Cubic MnFePtGa from first principles

The starting structure is that of Co2MnGa (Fm-3m), with Co replaced by equal parts of Fe and Pt in one ordered arrangement.

Structure relaxed by PBE in the program GPAW. Relaxed separately: the machine-learned potential MACE-MPA-0.

Computing times, on virtual CPUs of a shared server
Method | k-points | One run
PBE (GPAW) | 11×11×11 | 2.7 min on 2 CPUs
MACE-MPA-0 | n/a | under 1 s on 1 CPU
One run is the wall time to compute the 4-atom cell from scratch, at fixed geometry with those k-points, plus any analysis of its bands, orbitals and charges, which differs between methods.

The density of states is a broadened average over interpolated bands, and can be 20% or more from the value at the Fermi level itself. The formation energy's elemental references include antiferromagnetic fcc Mn. The Fermi velocity is from interpolated bands, which at times puts it 10 to 20% too low. Bulk MnFePtGa was computed with parallel spins. At its relaxed geometry under PBE, the lower of two antiparallel starts ends about 35 meV per magnetic atom higher, and no other order was tried.

{"space_group": "F-43m (No. 216)", "abc_angstrom": [5.989, 5.989, 5.989], "angles": [90, 90, 90], "sites": [["Mn", "4b", 0, 0, 0.5], ["Fe", "4c", 0.25, 0.25, 0.25], ["Ga", "4a", 0, 0, 0], ["Pt", "4d", 0.25, 0.25, 0.75]]}

Property | PBE | MACE-MPA-0
Formation energy (eV/atom) | −0.247 | −0.303
Spin moment per atom (μB) | 1.04 | n/a
Volume per atom (Å³) | 13.42 | 13.78
Bulk modulus (GPa) | 188 | 165
Density of states at E_F (states/eV per atom) | 0.71 | n/a
Shear modulus (GPa) | 53 | 55
Highest phonon at Γ (cm⁻¹) | 226 | 221
Mean Fermi velocity (10⁵ m/s) | 1.8 | n/a

It has no band gap in PBE, and the states at the Fermi level are mainly Fe d and Mn d. Local-orbital PBEsol in the program SIESTA disagrees on the density of states at E_F, giving 1.05 states/eV per atom.

At 0 K, PBE finds no imaginary vibration at the zone centre.